Computed properties of PbZn4S3Se2 (R3m)

PbZn4S3Se2 was modelled from MgCd4S3Se2 (R3m; itself made from CdS by substitution) by replacing Cd by Zn, then replacing Mg by Pb.

Method
Our DFT code relaxed the cell in HSE06, with our DFT code's soft PAW datasets, plane waves to 420 eV, Gaussian smearing of 0.02 eV. A copy was also relaxed with r2SCAN (our DFT code).

Computing times, on virtual CPUs of a shared AMD EPYC server
Method | k-points | One run
HSE06 (our DFT code) | 7×7×7 | 1.9 min on 12 CPUs
HSE06 (VASP) | 4×4×4 | not given
r2SCAN (our DFT code) | 7×7×7 | 2.2 min on 1 CPU
HLE17 (VASP) | 7×7×7 | not given
LAK (VASP) | 7×7×7 | not given
CAM-B3LYP (our DFT code) | 4×4×4 | 2.3 min on 2 CPUs
One run is the wall time to compute the 10-atom cell from scratch, at fixed geometry with those k-points, plus any analysis of its bands, orbitals and charges, which differs between methods. Semilocal runs correct the energies, forces and stresses of HSE06 (VASP) for a coarse k-mesh, and a single run's time leaves them out.

A machine-learned potential finds that this structure, once disturbed, distorts and gains at least 38 meV per atom. Spin-orbit coupling is left out of the properties listed below, though the crystal holds Pb. The formation energy's elemental references include the S8 molecule.

Structure
data_PbZn4S3Se2
_symmetry_space_group_name_H-M 'R3m'
_symmetry_Int_Tables_number 160
_cell_length_a 3.974
_cell_length_b 3.974
_cell_length_c 52.132
_cell_angle_alpha 90
_cell_angle_beta 90
_cell_angle_gamma 120
loop_
_atom_site_label
_atom_site_fract_x
_atom_site_fract_y
_atom_site_fract_z
Pb1 0 0 0.3999
S1 0 0 0.038
S2 0 0 0.4593
S3 0 0 0.6462
Se1 0 0 0.8541
Se2 0 0 0.2512
Zn1 0 0 0.9919
Zn2 0 0 0.806
Zn3 0 0 0.2031
Zn4 0 0 0.6003

Stability
At 0 K, PBEsol in our DFT code finds a vibration that is very soft or unstable.

Properties
Property | Method and value
Band gap (eV) | HSE06 gives 1.43, r2SCAN gives 0.84
Formation energy (eV/atom) | HSE06 gives −0.766, r2SCAN gives −0.785
Volume per atom (Å³) | HSE06 gives 23.76, r2SCAN gives 23.35
Harmonic-mean electron mass (m_e) | HSE06 gives 0.964, r2SCAN gives 1.066

In HSE06 the gap is indirect; the valence edge is mainly Se p; the conduction edge is mainly Pb p and S p. CAM-B3LYP typically makes a semiconductor's gap 2.5 eV too wide. The hybrid CAM-B3LYP in our DFT code disagrees on the band gap, giving 3.89 eV.